Relaxed structures: Ba2Pt3CuGe4

One point defect at a time was put into Ba2Pt3CuGe4: Pt-on-Ge antisite (site 2 of 3); Cu-on-Pt antisite (4-fold site); Ge-on-Pt antisite (5-fold site). The perfect cell has 30 atoms. Its lattice was held, and the atoms relaxed.

Ba2Pt3CuGe4 (P-4m2), relaxed in r2SCAN:
{"group": "P-4m2", "cell": {"a": 4.519, "c": 10.139}, "sites": [["Ba", "2g", 0, 0.5, 0.2501], ["Cu", "1b", 0.5, 0.5, 0], ["Ge", "1c", 0.5, 0.5, 0.5], ["Ge", "1d", 0, 0, 0.5], ["Ge", "2g", 0, 0.5, 0.8805], ["Pt", "1a", 0, 0, 0], ["Pt", "2g", 0, 0.5, 0.6202]]}

Ba2Pt3CuGe4 (P-4m2), relaxed in PBEsol:
{"group": "P-4m2", "cell": {"a": 4.477, "c": 10.041}, "sites": [["Ba", "2g", 0, 0.5, 0.2498], ["Cu", "1b", 0.5, 0.5, 0], ["Ge", "1c", 0.5, 0.5, 0.5], ["Ge", "1d", 0, 0, 0.5], ["Ge", "2g", 0, 0.5, 0.8793], ["Pt", "1a", 0, 0, 0], ["Pt", "2g", 0, 0.5, 0.6227]]}

A neutral Pt-on-Ge antisite (site 2 of 3) in Ba2Pt3CuGe4 (P-4m2), 30-atom cell, relaxed in r2SCAN:
{"group": "C222", "cell": {"a": 6.39, "b": 19.171, "c": 10.139}, "sites": [["Ba", "4k", 0.25, 0.25, 0.2469], ["Ba", "8l", 0.2456, 0.0826, 0.7476], ["Cu", "2b", 0, 0.5, 0], ["Cu", "4g", 0, 0.1627, 0], ["Ge", "2c", 0, 0.5, 0.5], ["Ge", "4h", 0, 0.1649, 0.5], ["Ge", "4h", 0, 0.3299, 0.5], ["Ge", "4k", 0.25, 0.25, 0.8837], ["Ge", "8l", 0.2471, 0.4178, 0.1216], ["Pt", "2a", 0, 0, 0], ["Pt", "2d", 0, 0, 0.5], ["Pt", "4g", 0, 0.3356, 0], ["Pt", "4k", 0.25, 0.25, 0.6215], ["Pt", "8l", 0.2365, 0.4123, 0.3791]]}

A neutral Pt-on-Ge antisite (site 2 of 3) in Ba2Pt3CuGe4 (P-4m2), 30-atom cell, relaxed in PBEsol:
{"group": "C222", "cell": {"a": 6.332, "b": 18.995, "c": 10.041}, "sites": [["Ba", "4k", 0.25, 0.25, 0.2481], ["Ba", "8l", 0.2453, 0.0823, 0.7486], ["Cu", "2b", 0, 0.5, 0], ["Cu", "4g", 0, 0.1646, 0], ["Ge", "2c", 0, 0.5, 0.5], ["Ge", "4h", 0, 0.164, 0.5], ["Ge", "4h", 0, 0.3305, 0.5], ["Ge", "4k", 0.25, 0.25, 0.8803], ["Ge", "8l", 0.2466, 0.417, 0.1213], ["Pt", "2a", 0, 0, 0], ["Pt", "2d", 0, 0, 0.5], ["Pt", "4g", 0, 0.3337, 0], ["Pt", "4k", 0.25, 0.25, 0.6224], ["Pt", "8l", 0.2368, 0.4129, 0.3759]]}

A neutral Cu-on-Pt antisite (4-fold site) in Ba2Pt3CuGe4 (P-4m2), 30-atom cell, relaxed in r2SCAN:
{"group": "C222", "cell": {"a": 6.39, "b": 19.171, "c": 10.139}, "sites": [["Ba", "4k", 0.25, 0.25, 0.2498], ["Ba", "8l", 0.2493, 0.0829, 0.7518], ["Cu", "2a", 0, 0, 0], ["Cu", "2b", 0, 0.5, 0], ["Cu", "4g", 0, 0.1667, 0], ["Ge", "2c", 0, 0.5, 0.5], ["Ge", "2d", 0, 0, 0.5], ["Ge", "4h", 0, 0.1668, 0.5], ["Ge", "4h", 0, 0.3332, 0.5], ["Ge", "4k", 0.25, 0.25, 0.8806], ["Ge", "8l", 0.2484, 0.0832, 0.1205], ["Pt", "4g", 0, 0.3343, 0], ["Pt", "4k", 0.25, 0.25, 0.6205], ["Pt", "8l", 0.2496, 0.4165, 0.3803]]}

A neutral Cu-on-Pt antisite (4-fold site) in Ba2Pt3CuGe4 (P-4m2), 30-atom cell, relaxed in PBEsol:
{"group": "C222", "cell": {"a": 6.332, "b": 18.995, "c": 10.041}, "sites": [["Ba", "4k", 0.25, 0.25, 0.2494], ["Ba", "8l", 0.2498, 0.0829, 0.7522], ["Cu", "2a", 0, 0, 0], ["Cu", "2b", 0, 0.5, 0], ["Cu", "4g", 0, 0.1671, 0], ["Ge", "2c", 0, 0.5, 0.5], ["Ge", "2d", 0, 0, 0.5], ["Ge", "4h", 0, 0.1667, 0.5], ["Ge", "4h", 0, 0.3333, 0.5], ["Ge", "4k", 0.25, 0.25, 0.8795], ["Ge", "8l", 0.2467, 0.0828, 0.1209], ["Pt", "4g", 0, 0.3345, 0], ["Pt", "4k", 0.25, 0.25, 0.623], ["Pt", "8l", 0.2497, 0.4166, 0.3777]]}

A neutral Ge-on-Pt antisite (5-fold site) in Ba2Pt3CuGe4 (P-4m2), 30-atom cell, relaxed in r2SCAN:
30
Lattice="4.5185 -4.5185 0 -4.5185 -9.0371 0 0 0 -10.1393" pbc="T T T"
Pt 0.011 -8.886 -10.125
Cu -2.134 -6.804 -10.126
Cu 2.134 -2.233 -10.126
Pt -0.011 -0.151 -10.125
Ge -2.259 -9.037 -8.903
Ge -2.245 -4.535 -8.93
Ge 2.245 -4.502 -8.93
Ba 0 -11.296 -7.626
Ba 0.026 -6.757 -7.619
Ba -0.026 -2.28 -7.619
Pt -2.259 -9.037 -6.251
Pt 2.248 -9.043 -6.271
Pt 2.27 -4.513 -6.271
Ge 0.003 -8.992 -5.104
Ge -2.194 -6.773 -5.121
Ge 2.259 -6.778 -5.093
Ge 0 -4.519 -5.096
Ge 2.194 -2.264 -5.121
Ge -0.003 -0.046 -5.104
Pt 0.017 -6.763 -3.869
Pt -0.017 -2.274 -3.869
Ge 0 -11.296 -3.738
Ba 2.231 -9.065 -2.556
Ba 2.287 -4.491 -2.556
Ba -2.259 -9.037 -2.541
Ge 0.041 -6.725 -1.264
Ge -0.041 -2.312 -1.264
Ge 0 -11.296 -0.963
Cu 2.259 -6.778 -0.025
Pt 0 -4.519 -0.024

A neutral Ge-on-Pt antisite (5-fold site) in Ba2Pt3CuGe4 (P-4m2), 30-atom cell, relaxed in PBEsol:
30
Lattice="4.4774 -4.4774 0 -4.4769 -8.9543 0 0 0 -10.0414" pbc="T T T"
Pt -0.007 -8.819 -10.027
Cu -2.111 -6.746 -10.03
Cu 2.111 -2.208 -10.03
Pt 0.008 -0.135 -10.027
Ge -2.238 -8.954 -8.796
Ge -2.233 -4.496 -8.837
Ge 2.234 -4.459 -8.837
Ba 0 -11.193 -7.554
Ba 0.03 -6.692 -7.547
Ba -0.029 -2.263 -7.547
Pt -2.238 -8.954 -6.213
Pt 2.225 -8.962 -6.242
Pt 2.253 -4.47 -6.242
Ge 0.004 -8.913 -5.051
Ge -2.179 -6.709 -5.069
Ge 0 -4.477 -5.051
Ge 2.18 -2.245 -5.069
Ge -0.004 -0.041 -5.051
Ge 2.239 -6.716 -5.047
Pt 0.017 -6.699 -3.812
Pt -0.017 -2.255 -3.812
Ge 0 -11.193 -3.668
Ba -2.238 -8.954 -2.52
Ba 2.213 -8.981 -2.53
Ba 2.265 -4.451 -2.53
Ge 0.048 -6.668 -1.262
Ge -0.047 -2.287 -1.262
Ge 0 -11.193 -0.959
Cu 2.239 -6.716 -0.023
Pt 0 -4.477 -0.022
